Relaxed structures: Y3FeAl3Si2

In Y3FeAl3Si2, one Si atom in 6 was replaced by Ni or Ga. All runs used one cell of 27 atoms, in which the atoms and the lattice relaxed.

Y3FeAl3Si2 (P-62m), relaxed in r2SCAN:
{"group": "P-62m", "cell": {"a": 6.867, "c": 4.175}, "sites": [["Al", "3g", 0, 0.2262, 0.5], ["Fe", "1a", 0, 0, 0], ["Si", "2d", "1/3", "2/3", 0.5], ["Y", "3f", 0, 0.5919, 0]]}

Y3FeAl3Si2 (started in P-62m), relaxed in PBEsol:
{"group": "P31m", "cell": {"a": 6.8, "c": 4.144}, "sites": [["Al", "3c", 0, 0.2283, 0.5], ["Fe", "1a", 0, 0, 0.0001], ["Si", "2b", "1/3", "2/3", 0.5], ["Y", "3c", 0, 0.5912, 0.9999]]}

Y3FeAl3Si2 (P-62m), relaxed in r2SCAN+rVV10:
{"group": "P-62m", "cell": {"a": 6.847, "c": 4.169}, "sites": [["Al", "3g", 0, 0.2266, 0.5], ["Fe", "1a", 0, 0, 0], ["Si", "2d", "1/3", "2/3", 0.5], ["Y", "3f", 0, 0.5915, 0]]}

Y3FeAl3Si2 (P-62m), relaxed in HSE06:
{"group": "P-62m", "cell": {"a": 6.863, "c": 4.164}, "sites": [["Al", "3f", 0, 0.2275, 0], ["Fe", "1b", 0, 0, 0.5], ["Si", "2c", "1/3", "2/3", 0], ["Y", "3g", 0, 0.5953, 0.5]]}

Ni substituting for Si in Y3FeAl3Si2 (P-62m), 1 in 6, relaxed in r2SCAN:
{"group": "R3", "cell": {"a": 11.837, "c": 12.535}, "sites": [["Al", "9b", 0.1487, 0.7396, 0.1665], ["Al", "9b", 0.1523, 0.7426, 0.8331], ["Al", "9b", 0.1545, 0.7415, 0.5005], ["Fe", "9b", 0.0004, 0.6674, 0], ["Ni", "3a", 0, 0, 0.8332], ["Si", "3a", 0, 0, 0.1649], ["Si", "3a", 0, 0, 0.5015], ["Si", "9b", 0.0028, 0.3345, 0.1667], ["Y", "9b", 0.0589, 0.1947, 0.6692], ["Y", "9b", 0.0595, 0.1957, 0.9976], ["Y", "9b", 0.0607, 0.1965, 0.3333]]}

Ni substituting for Si in Y3FeAl3Si2 (P-62m), 1 in 6, relaxed in PBEsol:
{"group": "R3", "cell": {"a": 11.731, "c": 12.433}, "sites": [["Al", "9b", 0.15, 0.7403, 0.4999], ["Al", "9b", 0.1535, 0.7432, 0.1664], ["Al", "9b", 0.156, 0.7416, 0.8339], ["Fe", "9b", 0.0004, 0.6662, 0], ["Ni", "3a", 0, 0, 0.1666], ["Si", "3a", 0, 0, 0.4982], ["Si", "3a", 0, 0, 0.8347], ["Si", "9b", 0.0031, 0.3347, 0.5], ["Y", "9b", 0.0586, 0.1945, 0.0023], ["Y", "9b", 0.0591, 0.1955, 0.3312], ["Y", "9b", 0.0603, 0.1964, 0.6665]]}

Ni substituting for Si in Y3FeAl3Si2 (P-62m), 1 in 6, relaxed in r2SCAN+rVV10:
{"group": "R3", "cell": {"a": 11.802, "c": 12.515}, "sites": [["Al", "9b", 0.1489, 0.7397, 0.1665], ["Al", "9b", 0.1525, 0.7427, 0.833], ["Al", "9b", 0.1547, 0.7415, 0.5005], ["Fe", "9b", 0.0003, 0.6674, 0], ["Ni", "3a", 0, 0, 0.8333], ["Si", "3a", 0, 0, 0.1649], ["Si", "3a", 0, 0, 0.5014], ["Si", "9b", 0.0028, 0.3345, 0.1667], ["Y", "9b", 0.0587, 0.1945, 0.6692], ["Y", "9b", 0.0593, 0.1955, 0.9976], ["Y", "9b", 0.0605, 0.1964, 0.3332]]}

Ni substituting for Si in Y3FeAl3Si2 (P-62m), 1 in 6, relaxed in HSE06:
{"group": "R3", "cell": {"a": 11.832, "c": 12.521}, "sites": [["Al", "9b", 0.1495, 0.7399, 0.1665], ["Al", "9b", 0.153, 0.7429, 0.8333], ["Al", "9b", 0.154, 0.7423, 0.5002], ["Fe", "9b", 0.001, 0.6669, 0.6668], ["Ni", "3a", 0, 0, 0.8328], ["Si", "3a", 0, 0, 0.1648], ["Si", "3a", 0, 0, 0.5017], ["Si", "9b", 0.0022, 0.3342, 0.1666], ["Y", "9b", 0.0618, 0.197, 0.6683], ["Y", "9b", 0.0624, 0.1978, 0.9985], ["Y", "9b", 0.0632, 0.1977, 0.3333]]}

Ga substituting for Si in Y3FeAl3Si2 (P-62m), 1 in 6, relaxed in r2SCAN:
{"group": "R3", "cell": {"a": 11.883, "c": 12.594}, "sites": [["Al", "9b", 0.15, 0.7414, 0.5], ["Al", "9b", 0.1511, 0.7426, 0.1666], ["Al", "9b", 0.1519, 0.7425, 0.8334], ["Fe", "9b", 0.001, 0.667, 0.3333], ["Ga", "3a", 0, 0, 0.1668], ["Si", "3a", 0, 0, 0.4998], ["Si", "3a", 0, 0, 0.8334], ["Si", "9b", 0.0003, 0.3334, 0.8334], ["Y", "9b", 0.0609, 0.1973, 0.9993], ["Y", "9b", 0.061, 0.1969, 0.6665], ["Y", "9b", 0.0613, 0.1978, 0.3342]]}

Ga substituting for Si in Y3FeAl3Si2 (P-62m), 1 in 6, relaxed in PBEsol:
{"group": "R3", "cell": {"a": 11.775, "c": 12.492}, "sites": [["Al", "9b", 0.1516, 0.7422, 0.1667], ["Al", "9b", 0.1525, 0.7432, 0.8332], ["Al", "9b", 0.1527, 0.7431, 0.5], ["Fe", "9b", 0.0009, 0.667, 0.9999], ["Ga", "3a", 0, 0, 0.8335], ["Si", "3a", 0, 0, 0.1662], ["Si", "3a", 0, 0, 0.5003], ["Si", "9b", 0, 0.3336, 0.1667], ["Y", "9b", 0.0606, 0.1966, 0.3332], ["Y", "9b", 0.0606, 0.1974, 0.666], ["Y", "9b", 0.0611, 0.1979, 0.0009]]}

Ga substituting for Si in Y3FeAl3Si2 (P-62m), 1 in 6, relaxed in r2SCAN+rVV10:
{"group": "R3", "cell": {"a": 11.849, "c": 12.572}, "sites": [["Al", "9b", 0.1503, 0.7415, 0.5], ["Al", "9b", 0.1514, 0.7427, 0.1666], ["Al", "9b", 0.1521, 0.7426, 0.8334], ["Fe", "9b", 0.001, 0.667, 0.3333], ["Ga", "3a", 0, 0, 0.1668], ["Si", "3a", 0, 0, 0.4998], ["Si", "3a", 0, 0, 0.8334], ["Si", "9b", 0.0003, 0.3334, 0.8334], ["Y", "9b", 0.0607, 0.1971, 0.9994], ["Y", "9b", 0.0608, 0.1968, 0.6665], ["Y", "9b", 0.0611, 0.1977, 0.3341]]}

Ga substituting for Si in Y3FeAl3Si2 (P-62m), 1 in 6, relaxed in HSE06:
{"group": "R3", "cell": {"a": 11.883, "c": 12.565}, "sites": [["Al", "9b", 0.1505, 0.7416, 0.1666], ["Al", "9b", 0.152, 0.743, 0.8334], ["Al", "9b", 0.1524, 0.7428, 0.4999], ["Fe", "9b", 0.0013, 0.6672, 0.9998], ["Ga", "3a", 0, 0, 0.8335], ["Si", "3a", 0, 0, 0.1665], ["Si", "3a", 0, 0, 0.5002], ["Si", "9b", 0.0004, 0.3336, 0.5001], ["Y", "9b", 0.0632, 0.1986, 0.6657], ["Y", "9b", 0.0632, 0.198, 0.3333], ["Y", "9b", 0.0635, 0.199, 0.0011]]}
